Relaxed structures: Ba2ScTaS6

Films of Ba2ScTaS6 with (11-20) faces were cut to different thicknesses. Each has the bulk's composition, and bare surfaces. The in-plane lattice was held at the bulk's, and all atoms relaxed.

Ba2ScTaS6 (R-3), relaxed in PBE (Quantum ESPRESSO):
{"group": "R-3", "cell": {"a": 7.045, "c": 16.839}, "sites": [["Ba", "6c", 0, 0, 0.25], ["S", "18f", 0.0089, 0.5565, 0.2491], ["Sc", "3a", 0, 0, 0], ["Ta", "3b", 0, 0, 0.5]]}

The (11-20) surface of Ba2ScTaS6 (R-3), 3.5 Å film, relaxed in PBE (Quantum ESPRESSO):
10
Lattice="6.9317 -0.0051 0 -0.2211 9.8809 0 0 0 16.2739" pbc="T T F"
S 5.397 4.931 6.853
S 1.439 0.022 6.961
Ta 3.466 -0.003 8.137
Ba 6.85 2.573 8.14
Sc 3.355 4.938 8.137
Ba -0.139 7.303 8.134
S 3.272 7.497 8.063
S 3.439 2.379 8.211
S 5.272 9.854 9.313
S 1.314 4.945 9.421

The (11-20) surface of Ba2ScTaS6 (R-3), 7.1 Å film, relaxed in PBE (Quantum ESPRESSO):
20
Lattice="6.9317 -0.0051 0 -0.2211 9.8809 0 0 0 19.803" pbc="T T F"
S 1.34 0.004 6.786
S 5.728 4.939 6.766
S 3.435 2.363 8.114
S 3.273 7.514 8.054
Sc 3.866 4.937 8.165
Ba 6.83 2.479 8.276
Ba 6.731 7.395 8.313
Ta 2.779 9.873 8.347
S 5.098 9.857 9.444
S 1.508 4.96 9.483
S 1.626 9.858 10.32
S 4.968 4.956 10.359
Ba 3.457 2.454 11.527
Ta 0.355 4.946 11.456
Ba 3.335 7.419 11.491
Sc 6.421 -0.004 11.638
S 6.852 2.57 11.689
S -0.139 7.305 11.749
S 2.016 4.934 13.017
S 4.338 9.875 13.037

The (11-20) surface of Ba2ScTaS6 (R-3), 10.6 Å film, relaxed in PBE (Quantum ESPRESSO):
30
Lattice="6.9317 -0.0051 0 -0.2211 9.8809 0 0 0 23.3322" pbc="T T F"
S 5.691 4.931 6.716
S 1.505 0.026 6.909
Sc 3.768 4.943 8.047
S 3.351 7.492 8.04
S 3.536 2.378 8.181
Ba -0.033 2.535 8.27
Ba -0.105 7.341 8.279
Ta 3.015 9.859 8.402
S 5.347 9.824 9.448
S 1.427 4.971 9.724
S 4.912 5.003 10.196
S 1.971 9.83 10.436
S 6.834 2.505 11.595
Ba 3.402 2.652 11.641
Sc 0 0 11.666
Ta -0.111 4.94 11.666
Ba 3.308 7.224 11.692
S -0.123 7.371 11.737
S 4.739 0.046 12.897
S 1.799 4.873 13.136
S 5.283 4.905 13.608
S 1.364 0.052 13.884
Ta 3.695 0.016 14.93
Ba 6.816 2.535 15.054
Ba 6.743 7.341 15.062
S 3.174 7.497 15.151
S 3.359 2.384 15.292
Sc 2.943 4.933 15.286
S 5.206 9.85 16.423
S 1.019 4.945 16.616

The (11-20) surface of Ba2ScTaS6 (R-3), 14.1 Å film, relaxed in PBE (Quantum ESPRESSO):
40
Lattice="6.9317 -0.0051 0 -0.2211 9.8809 0 0 0 26.8613" pbc="T T F"
S 5.713 4.942 6.781
S 1.409 0.026 6.851
S 3.328 7.515 8.05
S 3.495 2.371 8.172
Sc 3.82 4.949 8.152
Ba -0.056 2.521 8.305
Ba -0.157 7.38 8.333
Ta 2.88 9.865 8.377
S 5.196 9.842 9.526
S 1.468 4.995 9.652
S 4.964 5.005 10.309
S 1.766 9.832 10.364
S -0.028 2.529 11.601
Ba 3.495 2.514 11.574
Ta 0.152 4.942 11.647
Ba 3.366 7.373 11.61
Sc 6.677 0.002 11.701
S -0.076 7.358 11.788
S 4.703 0.057 13.145
S 2.052 4.873 13.071
S 5.584 4.876 13.717
S 1.304 0.065 13.79
S 3.21 7.46 15.073
Sc 3.61 4.931 15.16
Ta 2.983 9.877 15.214
S 3.384 2.409 15.261
Ba 6.792 2.419 15.288
Ba 6.7 7.441 15.251
S 1.368 4.987 16.497
S 5.102 9.809 16.552
S 1.666 9.824 17.209
S 4.87 4.972 17.336
Ta 0.254 4.953 18.484
Ba 3.291 7.439 18.528
Ba 3.412 2.417 18.556
S 6.792 2.562 18.69
Sc 6.246 9.865 18.709
S 6.738 7.298 18.812
S 1.946 4.912 20.011
S 4.353 9.871 20.08
